Monoclinic Cs6RbKCu4P4 from first principles

This crystal was derived from Cs3KAu2P2 (Pm) by replacing 50% of the K by Rb in an ordered pattern, then replacing Au by Cu.

Method
PBEsol: plane-wave DFT (our DFT code), gave the structure
HSE06: hybrid DFT (our DFT code), at the PBEsol geometry
PET-OMAD-S: machine-learned potential, relaxed for itself

Computing times, on virtual CPUs of a shared AMD EPYC server
Method | k-points | One run
PBEsol (our DFT code) | 5×4×4 | 3 min on 1 CPU
r2SCAN (VASP) | 5×4×4 | not given
HSE06 (our DFT code) | 5×4×4 | 2.3 min on 8 CPUs
PET-OMAD-S | n/a | under 1 s on 1 CPU
One run is the wall time to compute the 16-atom cell from scratch, at fixed geometry with those k-points, plus any analysis of its bands, orbitals and charges, which differs between methods.

The formation energy's elemental references include orthorhombic P.

Structure
Monoclinic, Cm (No. 8), with a = 12.464 Å, b = 12.082 Å, c = 7.478 Å, β = 120.8°
P 4b (0.4086, 0.2549, 0.583), 2a (0.9415, 0, 0.050), 2a (0.4504, 0, 0.040)
Rb 2a (0.2768, 0, 0.326)
K 2a (0.7817, 0, 0.334)
Cs 4b (0.2382, 0.2517, 0.993), 4b (0.0753, 0.2513, 0.315), 2a (0.1101, 0, 0.649), 2a (0.6092, 0, 0.651)
Cu 4b (0.4216, 0.1313, 0.812), 4b (0.4205, 0.3759, 0.815)

Properties
Property | Method and value
Band gap (eV) | PBEsol gives 0.71, HSE06 gives 1.48
Formation energy (eV/atom) | PBEsol gives −0.293, PET-OMAD-S gives −0.294
Volume per atom (Å³) | PBEsol gives 30.23, PET-OMAD-S gives 30.26
Bulk modulus (GPa) | PET-OMAD-S gives 20
Harmonic-mean electron mass (m_e) | PBEsol gives 0.387, HSE06 gives 0.386
Harmonic-mean hole mass (m_e) | PBEsol gives 1.07, HSE06 gives 1.09

In PBEsol the gap is indirect; the valence edge is mainly P p and Cu d.

Stability
At 0 K, PET-OMAD-S finds no imaginary vibration at the zone centre.